Relaxed structures: ZnAl2Te4

In ZnAl2Te4, every Zn atom was replaced by Ca, Cd or Hg. Each began in the structure of ZnAl2Te4, and the atoms and the lattice relaxed within its symmetry.

ZnAl2Te4 (P-42m), relaxed in HSE06 (our DFT code):
{"group": "P-42m", "cell": {"a": 5.936, "c": 6.114}, "sites": [["Al", "2f", 0, 0.5, 0.5], ["Te", "4n", 0.2661, 0.2661, 0.2389], ["Zn", "1a", 0, 0, 0]]}

ZnAl2Te4 (P-42m), relaxed in PBEsol (VASP):
{"group": "P-42m", "cell": {"a": 5.89, "c": 6.013}, "sites": [["Al", "2f", 0, 0.5, 0.5], ["Te", "4n", 0.2697, 0.2697, 0.2306], ["Zn", "1a", 0, 0, 0]]}

ZnAl2Te4 (P-42m), relaxed in LDA (our DFT code):
{"group": "P-42m", "cell": {"a": 5.833, "c": 5.939}, "sites": [["Al", "2f", 0, 0.5, 0.5], ["Te", "4n", 0.2697, 0.2697, 0.2291], ["Zn", "1a", 0, 0, 0]]}

ZnAl2Te4 (P-42m), relaxed in mBEEF (VASP):
{"group": "P-42m", "cell": {"a": 5.938, "c": 6.171}, "sites": [["Al", "2f", 0, 0.5, 0.5], ["Te", "4n", 0.2635, 0.2635, 0.2421], ["Zn", "1a", 0, 0, 0]]}

ZnAl2Te4 (P-42m), relaxed in SCAN0 (VASP):
{"group": "P-42m", "cell": {"a": 5.912, "c": 6.053}, "sites": [["Al", "2f", 0, 0.5, 0.5], ["Te", "4n", 0.2652, 0.2652, 0.238], ["Zn", "1a", 0, 0, 0]]}

CaAl2Te4 (P-42m), unstable to distortion according to a learned potential, relaxed in PBEsol (VASP):
{"group": "P-42m", "cell": {"a": 5.93, "c": 7.154}, "sites": [["Al", "2f", 0, 0.5, 0.5], ["Ca", "1a", 0, 0, 0], ["Te", "4n", 0.2716, 0.2716, 0.2775]]}

CaAl2Te4 (P-42m), unstable to distortion according to a learned potential, relaxed in r2SCAN (our DFT code):
{"group": "P-42m", "cell": {"a": 5.982, "c": 7.222}, "sites": [["Al", "2f", 0, 0.5, 0.5], ["Ca", "1a", 0, 0, 0], ["Te", "4n", 0.2679, 0.2679, 0.2813]]}

CaAl2Te4 (P-42m), unstable to distortion according to a learned potential, relaxed in LDA (our DFT code):
{"group": "P-42m", "cell": {"a": 5.872, "c": 7.027}, "sites": [["Al", "2f", 0, 0.5, 0.5], ["Ca", "1a", 0, 0, 0], ["Te", "4n", 0.2724, 0.2724, 0.2751]]}

CaAl2Te4 (P-42m), unstable to distortion according to a learned potential, relaxed in mBEEF (VASP):
{"group": "P-42m", "cell": {"a": 6.002, "c": 7.314}, "sites": [["Al", "2f", 0, 0.5, 0.5], ["Ca", "1a", 0, 0, 0], ["Te", "4n", 0.2656, 0.2656, 0.286]]}

CaAl2Te4 (P-42m), unstable to distortion according to a learned potential, relaxed in SCAN0 (VASP):
{"group": "P-42m", "cell": {"a": 5.943, "c": 7.235}, "sites": [["Al", "2f", 0, 0.5, 0.5], ["Ca", "1a", 0, 0, 0], ["Te", "4n", 0.2677, 0.2677, 0.2832]]}

CdAl2Te4 (P-42m), relaxed in PBEsol (VASP):
{"group": "P-42m", "cell": {"a": 5.954, "c": 6.263}, "sites": [["Al", "2f", 0, 0.5, 0.5], ["Cd", "1a", 0, 0, 0], ["Te", "4n", 0.2771, 0.2771, 0.2454]]}

CdAl2Te4 (P-42m), relaxed in LDA (our DFT code):
{"group": "P-42m", "cell": {"a": 5.899, "c": 6.163}, "sites": [["Al", "2f", 0, 0.5, 0.5], ["Cd", "1a", 0, 0, 0], ["Te", "4n", 0.2776, 0.2776, 0.243]]}

CdAl2Te4 (P-42m), relaxed in mBEEF (VASP):
{"group": "P-42m", "cell": {"a": 6.012, "c": 6.468}, "sites": [["Al", "2f", 0, 0.5, 0.5], ["Cd", "1a", 0, 0, 0], ["Te", "4n", 0.2691, 0.2691, 0.2576]]}

CdAl2Te4 (P-42m), relaxed in SCAN0 (VASP):
{"group": "P-42m", "cell": {"a": 5.961, "c": 6.347}, "sites": [["Al", "2f", 0, 0.5, 0.5], ["Cd", "1a", 0, 0, 0], ["Te", "4n", 0.272, 0.272, 0.253]]}

HgAl2Te4 (P-42m), relaxed in HSE06 (our DFT code):
{"group": "P-42m", "cell": {"a": 5.986, "c": 6.389}, "sites": [["Al", "2f", 0, 0.5, 0.5], ["Hg", "1a", 0, 0, 0], ["Te", "4n", 0.2736, 0.2736, 0.2531]]}

HgAl2Te4 (P-42m), relaxed in PBEsol (VASP):
{"group": "P-42m", "cell": {"a": 5.946, "c": 6.277}, "sites": [["Al", "2f", 0, 0.5, 0.5], ["Hg", "1a", 0, 0, 0], ["Te", "4n", 0.2788, 0.2788, 0.2455]]}

HgAl2Te4 (P-42m), relaxed in LDA (our DFT code):
{"group": "P-42m", "cell": {"a": 5.892, "c": 6.176}, "sites": [["Al", "2f", 0, 0.5, 0.5], ["Hg", "1a", 0, 0, 0], ["Te", "4n", 0.2793, 0.2793, 0.2432]]}

HgAl2Te4 (P-42m), relaxed in mBEEF (VASP):
{"group": "P-42m", "cell": {"a": 6.001, "c": 6.416}, "sites": [["Al", "2f", 0, 0.5, 0.5], ["Hg", "1a", 0, 0, 0], ["Te", "4n", 0.2701, 0.2701, 0.255]]}

HgAl2Te4 (P-42m), relaxed in SCAN0 (VASP):
{"group": "P-42m", "cell": {"a": 5.951, "c": 6.305}, "sites": [["Al", "2f", 0, 0.5, 0.5], ["Hg", "1a", 0, 0, 0], ["Te", "4n", 0.273, 0.273, 0.2508]]}

CdAl2Te4 (P-42m), held on the lattice of ZnAl2Te4, relaxed in HSE06 (our DFT code):
{"group": "P-42m", "cell": {"a": 5.936, "c": 6.114}, "sites": [["Al", "2f", 0, 0.5, 0.5], ["Cd", "1a", 0, 0, 0], ["Te", "4n", 0.2771, 0.2771, 0.2457]]}

CdAl2Te4 (P-42m), held on the lattice of ZnAl2Te4, relaxed in PBEsol (VASP):
{"group": "P-42m", "cell": {"a": 5.89, "c": 6.013}, "sites": [["Al", "2f", 0, 0.5, 0.5], ["Cd", "1a", 0, 0, 0], ["Te", "4n", 0.2818, 0.2818, 0.2377]]}

CdAl2Te4 (P-42m), held on the lattice of ZnAl2Te4, relaxed in LDA (our DFT code):
{"group": "P-42m", "cell": {"a": 5.833, "c": 5.939}, "sites": [["Al", "2f", 0, 0.5, 0.5], ["Cd", "1a", 0, 0, 0], ["Te", "4n", 0.2818, 0.2818, 0.2363]]}

CdAl2Te4 (P-42m), held on the lattice of ZnAl2Te4, relaxed in mBEEF (VASP):
{"group": "P-42m", "cell": {"a": 5.939, "c": 6.171}, "sites": [["Al", "2f", 0, 0.5, 0.5], ["Cd", "1a", 0, 0, 0], ["Te", "4n", 0.2742, 0.2742, 0.2489]]}

CdAl2Te4 (P-42m), held on the lattice of ZnAl2Te4, relaxed in SCAN0 (VASP):
{"group": "P-42m", "cell": {"a": 5.912, "c": 6.054}, "sites": [["Al", "2f", 0, 0.5, 0.5], ["Cd", "1a", 0, 0, 0], ["Te", "4n", 0.2767, 0.2767, 0.2451]]}
